Zn2PbO4 (Fd-3m)

This crystal was built from Zn2SnO4 (Fd-3m) by replacing Sn by Pb.

We optimised the atoms and lattice with plane-wave PBE in GPAW, keeping the symmetry. We then ran mBJ (VASP) on the result. For comparison we relaxed it with the machine-learned potential SevenNet-0+D3(BJ).

Computing times, on virtual CPUs of a shared server
Method | k-points | One run
PBE (GPAW) | 5×5×5 | 11 min on 2 CPUs
mBJ (VASP) | 5×5×5 | not given
SevenNet-0+D3(BJ) | n/a | under 1 s on 1 CPU
One run is the wall time to compute the 14-atom cell from scratch, at fixed geometry with those k-points, plus any analysis of its bands, orbitals and charges, which differs between methods.

Spin-orbit coupling is left out of the properties listed below, though the crystal holds Pb.

Cubic, Fd-3m (No. 227, origin choice 1), with a = 8.909 Å
O 32e (0.113, 0.113, 0.387)
Zn 16d (0.125, 0.125, 0.625)
Pb 8a (0, 0, 0)

Zn has 6 O at 2.13 Å; Pb has 4 O at 2.11 Å.

Property | Method and value
Band gap (eV) | PBE gives 0.00, mBJ gives 0.70
Formation energy (eV/atom) | PBE gives −1.110, SevenNet-0+D3(BJ) gives −1.182
Volume per atom (Å³) | PBE gives 12.63, SevenNet-0+D3(BJ) gives 12.57
Bulk modulus (GPa) | SevenNet-0+D3(BJ) gives 138
Harmonic-mean electron mass (m_e) | mBJ gives 0.249
Harmonic-mean hole mass (m_e) | mBJ gives 2.24

It has no band gap in PBE.

At 0 K, SevenNet-0+D3(BJ) finds no imaginary vibration at the zone centre.